Crystal record: La2PtSnO6 (R-3)

This crystal was derived from La2PtSiO6 (R-3; itself made from LaNiO3 by substitution) by replacing Si by Sn.

Method
The geometry is from PBEsol (VASP, 520 eV cutoff) under symmetry constraints. Values from the machine-learned potential MACE-MPA-0 follow a separate relaxation.

Computing times, on virtual CPUs of a shared server
Method | k-points | One run
PBEsol (VASP) | 7×7×7 | 3.2 min on 2 CPUs
r2SCAN+rVV10 (VASP) | 7×7×7 | 4.5 min on 4 CPUs
MACE-MPA-0 | n/a | under 1 s on 1 CPU
One run is the wall time to compute the 10-atom cell from scratch, at fixed geometry with those k-points, plus any analysis of its bands, orbitals and charges, which differs between methods.

A machine-learned potential finds that this structure, once disturbed, distorts and gains at least 199 meV per atom. The density of states is a broadened average over interpolated bands, and can be 20% or more from the value at the Fermi level itself.

Structure
data_La2PtSnO6
_symmetry_space_group_name_H-M 'R-3'
_symmetry_Int_Tables_number 148
_cell_length_a 5.941
_cell_length_b 5.941
_cell_length_c 13.34
_cell_angle_alpha 90
_cell_angle_beta 90
_cell_angle_gamma 120
loop_
_atom_site_label
_atom_site_fract_x
_atom_site_fract_y
_atom_site_fract_z
O1 0.018 0.4061 0.2536
Sn1 0 0 0.5
La1 0 0 0.2502
Pt1 0 0 0

Properties
Method | Formation energy (eV/atom) | Volume per atom (Å³) | Density of states at E_F (states/eV per atom)
PBEsol | −2.166 | 13.59 | 0.43
MACE-MPA-0 | −2.256 | 14.22 | n/a

It has no band gap in PBEsol, and the states at the Fermi level are mainly Pt d and O p. Local-orbital PBEsol in the program SIESTA has no result, as its relaxation didn't settle in 14 steps.

Stability
At 0 K, MACE-MPA-0 finds it unstable, with imaginary vibration at the zone centre (down to 70i cm⁻¹).